Relaxed structures: InGa3AsSb3

In InGa3AsSb3, a fraction x of the Sb atoms was replaced by Bi. Every composition used one cell of 16 atoms with 6 of these sites, and the atoms and the lattice relaxed.

InGa3AsBiSb2 (Fmm2), relaxed in PBEsol (GPAW):
{"group": "Fmm2", "cell": {"a": 8.687, "b": 8.704, "c": 24.694}, "sites": [["As", "8b", 0.25, 0.25, 0.4354], ["Bi", "4a", 0, 0, 0.551], ["Bi", "4a", 0, 0, 0.8193], ["Ga", "8c", 0, 0.2435, 0.9893], ["Ga", "8c", 0, 0.2475, 0.2552], ["Ga", "8d", 0.244, 0, 0.3817], ["In", "8d", 0.2485, 0, 0.1239], ["Sb", "4a", 0, 0, 0.0532], ["Sb", "4a", 0, 0, 0.3177], ["Sb", "8b", 0.25, 0.25, 0.1938]]}

In2Ga6As2Bi3Sb3 (C2), relaxed in PBEsol (GPAW):
{"group": "C2", "cell": {"a": 8.729, "b": 24.81, "c": 6.17, "beta": 134.97}, "sites": [["As", "2b", 0, 0.0636, 0.5], ["As", "2b", 0, 0.5654, 0.5], ["Bi", "2a", 0, 0.1798, 0], ["Bi", "2a", 0, 0.4498, 0], ["Bi", "2b", 0, 0.3062, 0.5], ["Ga", "4c", 0.2428, 0.7434, 0.991], ["Ga", "4c", 0.2458, 0.0112, 0.0043], ["Ga", "4c", 0.2462, 0.6178, 0.4882], ["In", "4c", 0.2437, 0.8776, 0.4967], ["Sb", "2a", 0, 0.6813, 0], ["Sb", "2a", 0, 0.9478, 0], ["Sb", "2b", 0, 0.806, 0.5]]}

In2Ga6As2Bi5Sb (Fmm2), relaxed in PBEsol (GPAW):
{"group": "Fmm2", "cell": {"a": 8.784, "b": 8.804, "c": 25.091}, "sites": [["As", "4a", 0, 0, 0.4363], ["As", "4a", 0, 0, 0.9345], ["Bi", "4a", 0, 0, 0.1937], ["Bi", "8b", 0.25, 0.25, 0.0513], ["Bi", "8b", 0.25, 0.25, 0.3193], ["Ga", "8c", 0, 0.2477, 0.3831], ["Ga", "8d", 0.2453, 0, 0.7557], ["Ga", "8d", 0.2477, 0, 0.9879], ["In", "8c", 0, 0.2453, 0.6235], ["Sb", "4a", 0, 0, 0.6939]]}

InGa3AsBi3 (Pmm2), relaxed in r2SCAN (VASP):
{"group": "Pmm2", "cell": {"a": 4.426, "b": 4.429, "c": 12.672}, "sites": [["As", "1b", 0, 0.5, 0.3708], ["Bi", "1b", 0, 0.5, 0.8883], ["Bi", "1c", 0.5, 0, 0.141], ["Bi", "1c", 0.5, 0, 0.6001], ["Ga", "1a", 0, 0, 0.0145], ["Ga", "1a", 0, 0, 0.4744], ["Ga", "1d", 0.5, 0.5, 0.2673], ["In", "1d", 0.5, 0.5, 0.7435]]}

InGa3AsBi3 (Pmm2), relaxed in PBEsol (GPAW):
{"group": "Pmm2", "cell": {"a": 4.408, "b": 4.416, "c": 12.621}, "sites": [["As", "1b", 0, 0.5, 0.371], ["Bi", "1b", 0, 0.5, 0.8879], ["Bi", "1c", 0.5, 0, 0.1409], ["Bi", "1c", 0.5, 0, 0.6008], ["Ga", "1a", 0, 0, 0.0142], ["Ga", "1a", 0, 0, 0.4746], ["Ga", "1d", 0.5, 0.5, 0.2672], ["In", "1d", 0.5, 0.5, 0.7435]]}
